Computed properties of CdZnCl2Br2 (Cm)

The starting structure is that of CdCl2 (R-3m), with half of the Cd replaced by Zn and half of the Cl replaced by Br in one ordered arrangement.

Method
The geometry is from r2SCAN+D3(BJ) (VASP, 450 eV cutoff) under symmetry constraints. Single-point runs followed with the hybrid PBE0@PBE (GPAW). Values from PBE+D3(BJ) (Quantum ESPRESSO) follow a separate relaxation.

Computing times, on virtual CPUs of a shared server
Method | k-points | One run
r2SCAN+D3(BJ) (VASP) | 7×7×4 | not given
r2SCAN+D3(BJ) (GPAW) | 7×7×4 | 5.5 min on 8 CPUs
PBE+D3(BJ) (Quantum ESPRESSO) | 7×7×4 | not given
SCAN (VASP) | 7×7×4 | not given
PBE0@PBE (GPAW) | 4×4×2 | 2.5 min on 2 CPUs
One run is the wall time to compute the 6-atom cell from scratch, at fixed geometry with those k-points, plus any analysis of its bands, orbitals and charges, which differs between methods.

The formation energy's elemental references include the Br2 molecule.

Properties
Property | r2SCAN+D3(BJ) | PBE0@PBE | PBE+D3(BJ)
Band gap (eV) | 3.75 | 5.06 | 3.07
Formation energy (eV/atom) | −1.266 | n/a | −1.127
Volume per atom (Å³) | 24.97 | n/a | 25.30
Harmonic-mean electron mass (m_e) | 0.328 | n/a | 0.315
Harmonic-mean hole mass (m_e) | 1.11 | n/a | 1.13

In r2SCAN+D3(BJ) the gap is indirect; the valence edge is mainly Br p.

Stability
At 0 K, local-orbital LDA in the program CP2K finds no imaginary vibration at the zone centre.

Structure
The crystal is monoclinic (Cm). Its primitive cell in POSCAR format:
CdZnCl2Br2
1.0
6.1928 -1.8868 -0.0953
6.1928 1.8868 -0.0953
-1.2966 0 6.4302
Cl Zn Br Cd
2 1 2 1
Direct
0.3847 0.3847 0.1413
0.1112 0.1112 0.3917
0.5005 0.5005 0.4966
0.8747 0.8747 0.6028
0.6296 0.6296 0.866
0.9993 0.9993 0.0016